Relaxed structures: TiC

A uniaxial stress strained TiC along [111]. Positive strain is tensile. The atoms and the rest of the lattice relaxed, so that the only stress is the imposed one.

TiC (Fm-3m), -1% uniaxial strain along [111], relaxed in r2SCAN (our DFT code):
{"group": "R-3m", "cell": {"a": 3.067, "c": 7.421}, "sites": [["C", "3b", 0, 0, 0.5], ["Ti", "3a", 0, 0, 0]]}

TiC (Fm-3m), -1% uniaxial strain along [111], relaxed in TM (VASP):
{"group": "R-3m", "cell": {"a": 3.064, "c": 7.413}, "sites": [["C", "3b", 0, 0, 0.5], ["Ti", "3a", 0, 0, 0]]}

TiC (Fm-3m), -1% uniaxial strain along [111], relaxed in HISS (our DFT code):
{"group": "R-3m", "cell": {"a": 3.041, "c": 7.36}, "sites": [["C", "3b", 0, 0, 0.5], ["Ti", "3a", 0, 0, 0]]}

TiC (Fm-3m), -1% uniaxial strain along [111], relaxed in HSE06 (our DFT code):
{"group": "R-3m", "cell": {"a": 3.05, "c": 7.382}, "sites": [["C", "3b", 0, 0, 0.5], ["Ti", "3a", 0, 0, 0]]}

TiC (Fm-3m), -1% uniaxial strain along [111], relaxed in LDA (CP2K):
{"group": "R-3m", "cell": {"a": 3.018, "c": 7.299}, "sites": [["C", "3b", 0, 0, 0.5], ["Ti", "3a", 0, 0, 0]]}

TiC (Fm-3m), +1% uniaxial strain along [111], relaxed in r2SCAN (our DFT code):
{"group": "R-3m", "cell": {"a": 3.054, "c": 7.571}, "sites": [["C", "3b", 0, 0, 0.5], ["Ti", "3a", 0, 0, 0]]}

TiC (Fm-3m), +1% uniaxial strain along [111], relaxed in PBEsol (our DFT code):
{"group": "R-3m", "cell": {"a": 3.029, "c": 7.51}, "sites": [["C", "3b", 0, 0, 0.5], ["Ti", "3a", 0, 0, 0]]}

TiC (Fm-3m), +1% uniaxial strain along [111], relaxed in TM (VASP):
{"group": "R-3m", "cell": {"a": 3.05, "c": 7.563}, "sites": [["C", "3b", 0, 0, 0.5], ["Ti", "3a", 0, 0, 0]]}

TiC (Fm-3m), +1% uniaxial strain along [111], relaxed in HISS (our DFT code):
{"group": "R-3m", "cell": {"a": 3.029, "c": 7.509}, "sites": [["C", "3b", 0, 0, 0.5], ["Ti", "3a", 0, 0, 0]]}

TiC (Fm-3m), +1% uniaxial strain along [111], relaxed in HSE06 (our DFT code):
{"group": "R-3m", "cell": {"a": 3.038, "c": 7.531}, "sites": [["C", "3b", 0, 0, 0.5], ["Ti", "3a", 0, 0, 0]]}

TiC (Fm-3m), +1% uniaxial strain along [111], relaxed in LDA (CP2K):
{"group": "R-3m", "cell": {"a": 3.003, "c": 7.447}, "sites": [["C", "3b", 0, 0, 0.5], ["Ti", "3a", 0, 0, 0]]}

TiC (Fm-3m), +2% uniaxial strain along [111], relaxed in r2SCAN (our DFT code):
{"group": "R-3m", "cell": {"a": 3.048, "c": 7.646}, "sites": [["C", "3b", 0, 0, 0.5], ["Ti", "3a", 0, 0, 0]]}

TiC (Fm-3m), +2% uniaxial strain along [111], relaxed in PBEsol (our DFT code):
{"group": "R-3m", "cell": {"a": 3.022, "c": 7.585}, "sites": [["C", "3b", 0, 0, 0.5], ["Ti", "3a", 0, 0, 0]]}

TiC (Fm-3m), +2% uniaxial strain along [111], relaxed in WC (GPAW):
{"group": "R-3m", "cell": {"a": 3.028, "c": 7.6}, "sites": [["C", "3b", 0, 0, 0.5], ["Ti", "3a", 0, 0, 0]]}

TiC (Fm-3m), +2% uniaxial strain along [111], relaxed in TM (VASP):
{"group": "R-3m", "cell": {"a": 3.043, "c": 7.638}, "sites": [["C", "3b", 0, 0, 0.5], ["Ti", "3a", 0, 0, 0]]}

TiC (Fm-3m), +2% uniaxial strain along [111], relaxed in HISS (our DFT code):
{"group": "R-3m", "cell": {"a": 3.024, "c": 7.583}, "sites": [["C", "3b", 0, 0, 0.5], ["Ti", "3a", 0, 0, 0]]}

TiC (Fm-3m), +2% uniaxial strain along [111], relaxed in HSE06 (our DFT code):
{"group": "R-3m", "cell": {"a": 3.033, "c": 7.606}, "sites": [["C", "3b", 0, 0, 0.5], ["Ti", "3a", 0, 0, 0]]}

TiC (Fm-3m), +2% uniaxial strain along [111], relaxed in LDA (CP2K):
{"group": "R-3m", "cell": {"a": 2.996, "c": 7.52}, "sites": [["C", "3b", 0, 0, 0.5], ["Ti", "3a", 0, 0, 0]]}

TiC (Fm-3m), +2% uniaxial strain along [111], other dimensions held, relaxed in r2SCAN (our DFT code):
{"group": "R-3m", "cell": {"a": 3.06, "c": 7.646}, "sites": [["C", "3b", 0, 0, 0.5], ["Ti", "3a", 0, 0, 0]]}

TiC (Fm-3m), +2% uniaxial strain along [111], other dimensions held, relaxed in PBEsol (our DFT code):
{"group": "R-3m", "cell": {"a": 3.036, "c": 7.585}, "sites": [["C", "3b", 0, 0, 0.5], ["Ti", "3a", 0, 0, 0]]}

TiC (Fm-3m), +2% uniaxial strain along [111], other dimensions held, relaxed in TM (VASP):
{"group": "R-3m", "cell": {"a": 3.057, "c": 7.638}, "sites": [["C", "3b", 0, 0, 0.5], ["Ti", "3a", 0, 0, 0]]}

TiC (Fm-3m), +2% uniaxial strain along [111], other dimensions held, relaxed in HISS (our DFT code):
{"group": "R-3m", "cell": {"a": 3.035, "c": 7.583}, "sites": [["C", "3b", 0, 0, 0.5], ["Ti", "3a", 0, 0, 0]]}

TiC (Fm-3m), +2% uniaxial strain along [111], other dimensions held, relaxed in HSE06 (our DFT code):
{"group": "R-3m", "cell": {"a": 3.044, "c": 7.606}, "sites": [["C", "3b", 0, 0, 0.5], ["Ti", "3a", 0, 0, 0]]}

TiC (Fm-3m), +2% uniaxial strain along [111], other dimensions held, relaxed in LDA (CP2K):
{"group": "R-3m", "cell": {"a": 3.01, "c": 7.52}, "sites": [["C", "3b", 0, 0, 0.5], ["Ti", "3a", 0, 0, 0]]}
